Relaxed structures: BaWO4

In BaWO4, one W atom in 4 was replaced by Ga or Ge. All runs used one cell of 24 atoms, in which the atoms and the lattice relaxed.

Ga substituting for W in BaWO4 (I41/a), 1 in 4, spin-polarized, relaxed in r2SCAN (VASP):
24
Lattice="4.0003 -6.3681 -0.0261 4.0003 6.3681 -0.0261 0.0533 0 8.0004" pbc="T T T"
O 5.403 -0.602 0.435
O 4.511 2.541 0.498
Ba 7.007 1.541 0.954
Ga 3.007 1.568 0.98
O 5.503 -3.827 1.437
O 0.611 -0.602 1.526
O 2.395 -2.64 2.546
O 3.463 0.642 2.503
W 5.008 4.784 2.946
Ba 4.97 -1.582 2.982
O 3.562 3.829 3.392
O 6.592 0.574 3.539
O 1.481 -0.572 4.378
O 4.449 -3.776 4.536
Ba 3.034 1.646 4.981
W 7.034 1.583 4.955
O 5.619 2.593 5.4
O 4.586 -0.572 5.584
O 7.476 0.574 6.371
O 2.506 3.829 6.569
Ba 1.097 -1.582 6.979
W 5.059 -1.584 6.989
O 3.672 -2.64 7.415
O 2.604 0.642 7.458

Ga substituting for W in BaWO4 (I41/a), 1 in 4, spin-polarized, relaxed in PBEsol (VASP):
24
Lattice="3.969 -6.2729 -0.0315 3.969 6.2729 -0.0315 0.0417 0 7.9402" pbc="T T T"
O 5.364 -0.585 0.438
O 4.492 2.545 0.548
Ba 6.951 1.534 0.937
Ga 2.982 1.567 0.969
O 5.441 -3.728 1.358
O 0.6 -0.585 1.5
O 3.347 0.581 2.486
O 2.393 -2.615 2.55
Ba 4.927 -1.563 2.927
W 4.962 4.712 2.921
O 3.512 3.757 3.357
O 6.542 0.553 3.484
O 1.435 -0.547 4.37
O 4.424 -3.701 4.509
Ba 3.003 1.609 4.939
W 6.972 1.561 4.907
O 5.551 2.572 5.338
O 4.571 -0.547 5.508
O 7.401 0.553 6.33
O 2.493 3.757 6.521
W 5.013 -1.561 6.926
Ba 1.079 -1.563 6.951
O 3.612 -2.615 7.328
O 2.659 0.581 7.392

Ge substituting for W in BaWO4 (I41/a), 1 in 4, spin-polarized, relaxed in r2SCAN (VASP) (doubtful: two programs disagree under PBEsol):
24
Lattice="3.9978 -6.3391 -0.0511 3.9978 6.3391 -0.0511 0.0029 0 7.9579" pbc="T T T"
O 5.455 -0.585 0.396
O 4.389 2.445 0.429
Ba 6.997 1.556 0.905
Ge 2.999 1.445 0.956
O 0.543 -0.585 1.516
O 1.608 2.445 1.483
O 3.307 0.599 2.436
O 2.348 -2.609 2.501
Ba 4.943 -1.546 2.92
W 0.975 -1.545 2.968
O 3.539 3.824 3.355
O 6.564 0.593 3.465
O 1.421 -0.565 4.404
O 4.414 -3.728 4.489
W 3 -4.738 4.935
Ba 3 1.63 4.935
O 5.585 2.611 5.33
O 4.579 -0.565 5.467
O 7.432 0.593 6.303
O 2.462 3.824 6.515
W 5.025 -1.545 6.903
Ba 1.058 -1.546 6.951
O 3.653 -2.609 7.37
O 2.694 0.599 7.435

Ge substituting for W in BaWO4 (I41/a), 1 in 4, spin-polarized, relaxed in PBEsol (VASP) (doubtful: two programs disagree under PBEsol):
24
Lattice="3.956 -6.2714 -0.0325 3.956 6.2714 -0.0325 0.0395 0 7.9142" pbc="T T T"
O 5.381 -0.585 0.437
O 4.389 2.46 0.465
Ba 6.928 1.546 0.932
Ge 2.972 1.522 0.965
O 5.51 -3.812 1.433
O 0.563 -0.585 1.493
O 3.293 0.587 2.423
O 2.382 -2.589 2.526
Ba 4.925 -1.561 2.917
W 0.992 -1.531 2.956
O 3.515 3.767 3.367
O 6.529 0.559 3.461
O 1.424 -0.535 4.389
O 4.409 -3.692 4.5
Ba 2.992 1.61 4.922
W 6.948 1.563 4.89
O 5.53 2.579 5.311
O 4.559 -0.535 5.455
O 7.366 0.559 6.318
O 2.469 3.767 6.477
Ba 1.058 -1.561 6.927
W 4.991 -1.531 6.888
O 3.602 -2.589 7.318
O 2.69 0.587 7.421
